Computed properties of LaPdInGa2 (Imm2)

This crystal was built from LaCuInGa2 (Imm2) by replacing Cu by Pd.

r2SCAN: meta-GGA DFT (VASP), gave the structure
PBEsol: plane-wave DFT (GPAW), relaxed for itself
PET-OMat-S: machine-learned potential, relaxed for itself
BEEF-vdW: plane-wave DFT (VASP), relaxed for itself

Computing times, on virtual CPUs of a shared Intel Xeon server
Method | k-points | One run
r2SCAN (VASP) | 10×10×10 | not given
r2SCAN (GPAW) | 10×10×10 | 15 min on 8 CPUs
PBEsol (GPAW) | 10×10×10 | 4.1 min on 6 CPUs
BEEF-vdW (VASP) | 10×10×10 | not given
PET-OMat-S | n/a | under 1 s on 1 CPU
One run is the wall time to compute the 5-atom cell from scratch, at fixed geometry with those k-points, plus any analysis of its bands, orbitals and charges, which differs between methods.

BEEF-vdW is a GGA with nonlocal correlation for dispersion forces, fitted with surface chemistry in mind. The density of states is a broadened average over interpolated bands, and can be 20% or more from the value at the Fermi level itself.

The crystal is orthorhombic (Imm2). Its primitive cell in fractional coordinates:
a, b, c = 4.377, 4.488, 6.343 Å; α, β, γ = 110.72°, 110.18°, 90°
Pd 0.6306 0.6306 0.2612
Ga 0.4089 0.4089 0.8177
Ga 0.2506 0.7506 0.5012
In 0.7559 0.2559 0.5118
La 0.9962 0.9962 0.9924

Method | Formation energy (eV/atom) | Volume per atom (Å³) | Bulk modulus (GPa) | Density of states at E_F (states/eV per atom)
r2SCAN | −0.749 | 21.66 | n/a | 0.44
PBEsol | −0.702 | 21.11 | n/a | 0.48
PET-OMat-S | −0.668 | 22.11 | 74 | n/a
BEEF-vdW | −0.631 | 22.52 | n/a | 0.50

It has no band gap in r2SCAN.

At 0 K, PET-OMat-S finds no imaginary vibration in a supercell of 80 atoms.